Relaxed structures: Ta2NbC3

Films of Ta2NbC3 with (010) faces were cut to different thicknesses. Each has the bulk's composition, and bare surfaces. The in-plane lattice was held at the bulk's, and all atoms relaxed.

The (010) surface of Ta2NbC3 (Immm), 4.5 Å film, relaxed in PBE (VASP):
12
Lattice="3.1659 0 0 0 9.5073 0 0 0 15.2392" pbc="T T F"
C 3.165 1.605 6.489
C 3.165 4.754 6.47
C 3.165 7.902 6.489
Nb 1.582 0 6.584
Ta 1.582 3.186 6.614
Ta 1.582 6.321 6.614
Ta 3.165 1.567 8.626
Ta 3.165 7.94 8.626
C 1.582 3.148 8.75
Nb 3.165 4.754 8.655
C 1.582 6.359 8.75
C 1.582 0 8.769

The (010) surface of Ta2NbC3 (Immm), 6.7 Å film, relaxed in PBE (VASP):
18
Lattice="3.1659 0 0 0 9.5073 0 0 0 17.4783" pbc="T T F"
C 3.165 1.604 6.426
C 3.165 4.754 6.393
C 3.165 7.903 6.426
Nb 1.582 0 6.649
Ta 1.582 3.174 6.652
Ta 1.582 6.333 6.652
C 1.582 0 8.739
Ta 3.165 1.571 8.739
C 1.582 3.152 8.739
Nb 3.165 4.754 8.739
C 1.582 6.356 8.739
Ta 3.165 7.937 8.739
Nb 1.582 0 10.829
Ta 1.582 3.174 10.826
Ta 1.582 6.333 10.826
C 3.165 1.604 11.052
C 3.165 4.754 11.085
C 3.165 7.903 11.052

The (010) surface of Ta2NbC3 (Immm), 9.0 Å film, relaxed in PBE (VASP):
24
Lattice="3.1659 0 0 0 9.5073 0 0 0 19.7175" pbc="T T F"
C 3.164 4.754 6.446
C 3.164 1.606 6.456
C 3.164 7.901 6.456
Nb 1.581 0 6.635
Ta 1.581 3.171 6.644
Ta 1.581 6.336 6.644
C 1.581 0 8.682
C 1.581 3.15 8.698
C 1.581 6.357 8.698
Ta 3.164 1.565 8.803
Nb 3.164 4.754 8.832
Ta 3.164 7.942 8.803
Nb 1.581 0 10.885
Ta 1.581 3.188 10.915
Ta 1.581 6.319 10.915
C 3.164 1.603 11.02
C 3.164 4.754 11.036
C 3.164 7.904 11.02
Ta 3.164 1.582 13.073
Nb 3.164 4.754 13.083
Ta 3.164 7.925 13.073
C 1.581 0 13.272
C 1.581 3.148 13.262
C 1.581 6.36 13.262
